Relaxed structures: AlB3N4

In AlB3N4, a fraction x of the B atoms was replaced by Ga. Every composition used one cell of 8 atoms with 3 of these sites, and the atoms and the lattice relaxed.

AlB3N4 (Amm2), relaxed in PBE (GPAW):
{"group": "Amm2", "cell": {"a": 2.701, "b": 5.45, "c": 7.772}, "sites": [["Al", "2a", 0, 0, 0.4994], ["B", "2a", 0, 0, 0.9957], ["B", "4e", 0.5, 0.2385, 0.7515], ["N", "2b", 0.5, 0, 0.1223], ["N", "2b", 0.5, 0, 0.6479], ["N", "4d", 0, 0.23, 0.8659]]}

AlGaB2N4 (Amm2), relaxed in PBE (GPAW):
{"group": "Amm2", "cell": {"a": 2.834, "b": 5.669, "c": 8.466}, "sites": [["Al", "2a", 0, 0, 0.5007], ["B", "4e", 0.5, 0.2471, 0.25], ["Ga", "2a", 0, 0, 0.9992], ["N", "2b", 0.5, 0, 0.1537], ["N", "2b", 0.5, 0, 0.6449], ["N", "4d", 0, 0.2427, 0.3507]]}

AlGa2BN4 (Amm2), unstable to distortion according to a learned potential, relaxed in PBE (GPAW):
{"group": "Amm2", "cell": {"a": 3.073, "b": 6.085, "c": 8.693}, "sites": [["Al", "2a", 0, 0, 0.5012], ["B", "2a", 0, 0, 0.9907], ["Ga", "4e", 0.5, 0.249, 0.7508], ["N", "2b", 0.5, 0, 0.1014], ["N", "2b", 0.5, 0, 0.6157], ["N", "4d", 0, 0.2236, 0.8947]]}

AlGa3N4 (Amm2), relaxed in PBEsol (VASP):
{"group": "Amm2", "cell": {"a": 3.16, "b": 6.319, "c": 8.928}, "sites": [["Al", "2a", 0, 0, 0.5004], ["Ga", "2a", 0, 0, 0.9996], ["Ga", "4e", 0.5, 0.2496, 0.75], ["N", "2b", 0.5, 0, 0.1249], ["N", "2b", 0.5, 0, 0.62], ["N", "4d", 0, 0.2451, 0.3775]]}

AlGa3N4 (Amm2), relaxed in PBE (GPAW):
{"group": "Amm2", "cell": {"a": 3.22, "b": 6.442, "c": 9.103}, "sites": [["Al", "2a", 0, 0, 0.5004], ["Ga", "2a", 0, 0, 0.9995], ["Ga", "4e", 0.5, 0.2494, 0.75], ["N", "2b", 0.5, 0, 0.1249], ["N", "2b", 0.5, 0, 0.6178], ["N", "4d", 0, 0.2427, 0.3787]]}
